Relaxed structures: TlI

In strained TlI, one Tl atom in 16 was replaced by Zn, Cd or Pb. All runs used one cell of 32 atoms, in which the atoms and the lattice normal to the strained plane relaxed.

Zn substituting for Tl in TlI (I4/mmm), under +1% of biaxial strain in the (001) plane, 1 in 16, relaxed in PBE:
32
Lattice="-0.0041 -10.1783 -7.0392 -10.1742 0 7.0333 -0.0041 10.1783 -7.0392" pbc="T T T"
Tl -0.017 0 -7.171
I -2.548 -2.551 -7.053
Zn -9.52 0 -7.067
I -2.548 2.55 -7.053
Tl -0.092 -5.118 -7.047
I -7.761 -2.364 -7.044
Tl -5.009 0 -7.048
I -7.761 2.363 -7.044
Tl -0.092 5.118 -7.047
I -10.143 0 -3.871
Tl -2.528 -7.641 -3.593
Tl -2.528 7.641 -3.593
I -5.093 -5.093 -3.529
Tl -7.624 -2.544 -3.509
Tl -2.523 -2.533 -3.468
I -5.083 0 -3.53
Tl -7.624 2.543 -3.509
Tl -2.523 2.532 -3.468
I -5.093 5.093 -3.529
Tl -5.144 -5.126 -0.012
I -2.71 -2.694 -0.011
I -7.693 -2.517 -0.011
Tl -5.045 0 -0.01
I -7.693 2.517 -0.011
I -2.71 2.694 -0.011
Tl -5.144 5.126 -0.012
I -10.166 -5.089 3.506
Tl -7.63 -2.536 3.489
I -5.083 0 3.512
Tl -7.63 2.535 3.489
I -10.166 5.088 3.506
I -10.151 0 3.98

Cd substituting for Tl in TlI (I4/mmm), under +1% of biaxial strain in the (001) plane, 1 in 16, spin-polarized, relaxed in PBE:
{"group": "I4/mmm", "cell": {"a": 14.394, "c": 14.125}, "sites": [["Cd", "2a", 0, 0, 0], ["I", "4d", 0, 0.5, 0.25], ["I", "4e", 0, 0, 0.2393], ["I", "8f", 0.25, 0.25, 0.25], ["I", "8i", 0, 0.2425, 0], ["I", "8j", 0, 0.2497, 0.5], ["Tl", "2b", 0, 0, 0.5], ["Tl", "4c", 0, 0.5, 0], ["Tl", "8h", 0.249, 0.249, 0], ["Tl", "16n", 0, 0.2495, 0.2491]]}

Pb substituting for Tl in TlI (I4/mmm), under +1% of biaxial strain in the (001) plane, 1 in 16, relaxed in PBE:
{"group": "I4/mmm", "cell": {"a": 14.394, "c": 14.166}, "sites": [["I", "4d", 0, 0.5, 0.25], ["I", "4e", 0, 0, 0.2365], ["I", "8f", 0.25, 0.25, 0.25], ["I", "8i", 0, 0.2335, 0], ["I", "8j", 0, 0.2501, 0.5], ["Pb", "2a", 0, 0, 0], ["Tl", "2b", 0, 0, 0.5], ["Tl", "4c", 0, 0.5, 0], ["Tl", "8h", 0.2489, 0.2489, 0.5], ["Tl", "16n", 0, 0.2511, 0.251]]}
